Relaxed structures: Al2NP

In Al2NP, one N atom in 7 was replaced by C, O or Si. All runs used one cell of 28 atoms, in which the atoms and the lattice relaxed.

Al2NP (R3m), relaxed in PBEsol+D3(BJ) (GPAW):
{"group": "R3m", "cell": {"a": 3.424, "c": 17.348}, "sites": [["Al", "3a", 0, 0, 0.0461], ["Al", "3a", 0, 0, 0.5744], ["N", "3a", 0, 0, 0.9367], ["P", "3a", 0, 0, 0.4402]]}

Al2NP (R3m), relaxed in r2SCAN+D4 (VASP):
{"group": "R3m", "cell": {"a": 3.444, "c": 17.33}, "sites": [["Al", "3a", 0, 0, 0.4261], ["Al", "3a", 0, 0, 0.9534], ["N", "3a", 0, 0, 0.0626], ["P", "3a", 0, 0, 0.5606]]}

C substituting for N in Al2NP (R3m), 1 in 7, relaxed in r2SCAN+D3(BJ) (VASP):
{"group": "R3", "cell": {"a": 9.024, "c": 17.59}, "sites": [["Al", "3a", 0, 0, 0.4771], ["Al", "3a", 0, 0, 0.9482], ["Al", "9b", 0.0474, 0.8105, 0.615], ["Al", "9b", 0.0498, 0.8108, 0.1452], ["Al", "9b", 0.1427, 0.4284, 0.9481], ["Al", "9b", 0.1433, 0.4286, 0.4779], ["C", "3a", 0, 0, 0.5867], ["N", "9b", 0.046, 0.8116, 0.2521], ["N", "9b", 0.144, 0.4326, 0.585], ["P", "3a", 0, 0, 0.0824], ["P", "9b", 0.0484, 0.8076, 0.75], ["P", "9b", 0.1418, 0.4281, 0.0809]]}

C substituting for N in Al2NP (R3m), 1 in 7, relaxed in rev-vdW-DF2 (VASP):
{"group": "R3", "cell": {"a": 9.097, "c": 17.725}, "sites": [["Al", "3a", 0, 0, 0.4769], ["Al", "3a", 0, 0, 0.9482], ["Al", "9b", 0.0474, 0.8106, 0.615], ["Al", "9b", 0.0498, 0.8107, 0.1451], ["Al", "9b", 0.1428, 0.4284, 0.9481], ["Al", "9b", 0.1434, 0.4286, 0.4778], ["C", "3a", 0, 0, 0.5866], ["N", "9b", 0.0461, 0.8116, 0.2522], ["N", "9b", 0.144, 0.4326, 0.5851], ["P", "3a", 0, 0, 0.0825], ["P", "9b", 0.0485, 0.8077, 0.7499], ["P", "9b", 0.1418, 0.4281, 0.0809]]}

C substituting for N in Al2NP (R3m), 1 in 7, relaxed in PBEsol+D3(BJ) (GPAW):
{"group": "R3", "cell": {"a": 8.982, "c": 17.616}, "sites": [["Al", "3a", 0, 0, 0.1867], ["Al", "3a", 0, 0, 0.7161], ["Al", "9b", 0.0476, 0.8099, 0.8533], ["Al", "9b", 0.0501, 0.8107, 0.3842], ["Al", "9b", 0.1422, 0.4283, 0.1864], ["Al", "9b", 0.1435, 0.4285, 0.7167], ["C", "3a", 0, 0, 0.8258], ["N", "9b", 0.0458, 0.8112, 0.4914], ["N", "9b", 0.1441, 0.4324, 0.8242], ["P", "3a", 0, 0, 0.3205], ["P", "9b", 0.0488, 0.8078, 0.9878], ["P", "9b", 0.1419, 0.4283, 0.3188]]}

C substituting for N in Al2NP (R3m), 1 in 7, relaxed in r2SCAN+D4 (VASP):
{"group": "R3", "cell": {"a": 9.035, "c": 17.602}, "sites": [["Al", "3a", 0, 0, 0.1868], ["Al", "3a", 0, 0, 0.7156], ["Al", "9b", 0.0474, 0.8105, 0.8537], ["Al", "9b", 0.0498, 0.8108, 0.3838], ["Al", "9b", 0.1427, 0.4284, 0.1867], ["Al", "9b", 0.1433, 0.4286, 0.7164], ["C", "3a", 0, 0, 0.8252], ["N", "9b", 0.046, 0.8116, 0.4907], ["N", "9b", 0.144, 0.4326, 0.8236], ["P", "3a", 0, 0, 0.3211], ["P", "9b", 0.0484, 0.8076, 0.9886], ["P", "9b", 0.1417, 0.428, 0.3195]]}

O substituting for N in Al2NP (R3m), 1 in 7, relaxed in r2SCAN+D3(BJ) (VASP):
{"group": "R3", "cell": {"a": 9.175, "c": 17.222}, "sites": [["Al", "3a", 0, 0, 0.1871], ["Al", "3a", 0, 0, 0.7153], ["Al", "9b", 0.045, 0.8082, 0.3811], ["Al", "9b", 0.0519, 0.7941, 0.8543], ["Al", "9b", 0.1414, 0.4302, 0.1878], ["Al", "9b", 0.1425, 0.4282, 0.7142], ["N", "9b", 0.043, 0.8079, 0.491], ["N", "9b", 0.1447, 0.4311, 0.824], ["O", "3a", 0, 0, 0.8222], ["P", "3a", 0, 0, 0.3221], ["P", "9b", 0.0471, 0.8107, 0.9879], ["P", "9b", 0.1437, 0.4283, 0.3234]]}

O substituting for N in Al2NP (R3m), 1 in 7, relaxed in rev-vdW-DF2 (VASP):
{"group": "R3", "cell": {"a": 9.256, "c": 17.35}, "sites": [["Al", "3a", 0, 0, 0.1869], ["Al", "3a", 0, 0, 0.7153], ["Al", "9b", 0.045, 0.8083, 0.381], ["Al", "9b", 0.052, 0.794, 0.8542], ["Al", "9b", 0.1414, 0.4302, 0.1878], ["Al", "9b", 0.1424, 0.4283, 0.7141], ["N", "9b", 0.0428, 0.8079, 0.491], ["N", "9b", 0.1448, 0.4313, 0.824], ["O", "3a", 0, 0, 0.8224], ["P", "3a", 0, 0, 0.322], ["P", "9b", 0.047, 0.8105, 0.9881], ["P", "9b", 0.1437, 0.4282, 0.3235]]}

O substituting for N in Al2NP (R3m), 1 in 7, relaxed in PBEsol+D3(BJ) (GPAW):
{"group": "R3", "cell": {"a": 9.135, "c": 17.234}, "sites": [["Al", "3a", 0, 0, 0.1866], ["Al", "3a", 0, 0, 0.7158], ["Al", "9b", 0.0447, 0.808, 0.3813], ["Al", "9b", 0.0515, 0.7958, 0.8538], ["Al", "9b", 0.1415, 0.4303, 0.1873], ["Al", "9b", 0.142, 0.428, 0.7146], ["N", "9b", 0.0436, 0.8084, 0.4916], ["N", "9b", 0.1437, 0.4307, 0.8248], ["O", "3a", 0, 0, 0.8238], ["P", "3a", 0, 0, 0.3213], ["P", "9b", 0.0467, 0.8108, 0.9874], ["P", "9b", 0.144, 0.4283, 0.3228]]}

O substituting for N in Al2NP (R3m), 1 in 7, relaxed in r2SCAN+D4 (VASP):
{"group": "R3", "cell": {"a": 9.186, "c": 17.232}, "sites": [["Al", "3a", 0, 0, 0.1654], ["Al", "3a", 0, 0, 0.6936], ["Al", "9b", 0.0445, 0.2364, 0.3596], ["Al", "9b", 0.0476, 0.2384, 0.8332], ["Al", "9b", 0.1272, 0.7186, 0.693], ["Al", "9b", 0.1415, 0.7117, 0.1663], ["N", "9b", 0.047, 0.2355, 0.7234], ["N", "9b", 0.1412, 0.7096, 0.0564], ["O", "3a", 0, 0, 0.0587], ["P", "3a", 0, 0, 0.5585], ["P", "9b", 0.0487, 0.2383, 0.2239], ["P", "9b", 0.1441, 0.7138, 0.5594]]}

Si substituting for N in Al2NP (R3m), 1 in 7, relaxed in r2SCAN+D3(BJ) (VASP):
{"group": "R3", "cell": {"a": 9.196, "c": 17.719}, "sites": [["Al", "3a", 0, 0, 0.3033], ["Al", "3a", 0, 0, 0.8135], ["Al", "9b", 0.0412, 0.2369, 0.48], ["Al", "9b", 0.0491, 0.2372, 0.9506], ["Al", "9b", 0.1124, 0.722, 0.8101], ["Al", "9b", 0.1443, 0.7148, 0.2811], ["N", "9b", 0.0412, 0.2239, 0.8439], ["N", "9b", 0.1449, 0.7016, 0.1747], ["P", "3a", 0, 0, 0.6775], ["P", "9b", 0.0499, 0.2503, 0.349], ["P", "9b", 0.1382, 0.7159, 0.6758], ["Si", "3a", 0, 0, 0.1723]]}

Si substituting for N in Al2NP (R3m), 1 in 7, relaxed in rev-vdW-DF2 (VASP):
{"group": "R3", "cell": {"a": 9.271, "c": 17.855}, "sites": [["Al", "3a", 0, 0, 0.1863], ["Al", "3a", 0, 0, 0.6965], ["Al", "9b", 0.0477, 0.8108, 0.3857], ["Al", "9b", 0.0554, 0.7791, 0.8565], ["Al", "9b", 0.1375, 0.4296, 0.1868], ["Al", "9b", 0.1452, 0.4292, 0.7159], ["N", "9b", 0.0349, 0.8115, 0.4922], ["N", "9b", 0.1507, 0.4427, 0.8228], ["P", "3a", 0, 0, 0.3224], ["P", "9b", 0.0495, 0.8051, 0.9908], ["P", "9b", 0.1331, 0.4161, 0.3177], ["Si", "3a", 0, 0, 0.8276]]}

Si substituting for N in Al2NP (R3m), 1 in 7, relaxed in PBEsol+D3(BJ) (GPAW):
{"group": "R3", "cell": {"a": 9.151, "c": 17.724}, "sites": [["Al", "3a", 0, 0, 0.1865], ["Al", "3a", 0, 0, 0.6973], ["Al", "9b", 0.0473, 0.8102, 0.386], ["Al", "9b", 0.0549, 0.611, 0.523], ["Al", "9b", 0.136, 0.4297, 0.1863], ["Al", "9b", 0.1448, 0.4282, 0.7162], ["N", "9b", 0.0344, 0.8118, 0.4928], ["N", "9b", 0.1494, 0.4426, 0.8233], ["P", "3a", 0, 0, 0.3219], ["P", "9b", 0.0497, 0.806, 0.9899], ["P", "9b", 0.1331, 0.4152, 0.317], ["Si", "3a", 0, 0, 0.8289]]}

Si substituting for N in Al2NP (R3m), 1 in 7, relaxed in r2SCAN+D4 (VASP):
{"group": "R3", "cell": {"a": 9.208, "c": 17.731}, "sites": [["Al", "3a", 0, 0, 0.4581], ["Al", "3a", 0, 0, 0.9478], ["Al", "9b", 0.0481, 0.8109, 0.147], ["Al", "9b", 0.0554, 0.7791, 0.618], ["Al", "9b", 0.1377, 0.4298, 0.9481], ["Al", "9b", 0.1452, 0.4295, 0.4774], ["N", "9b", 0.0349, 0.8115, 0.2534], ["N", "9b", 0.1507, 0.4427, 0.5841], ["P", "3a", 0, 0, 0.0839], ["P", "9b", 0.0493, 0.8049, 0.7523], ["P", "9b", 0.133, 0.4164, 0.0791], ["Si", "3a", 0, 0, 0.5891]]}
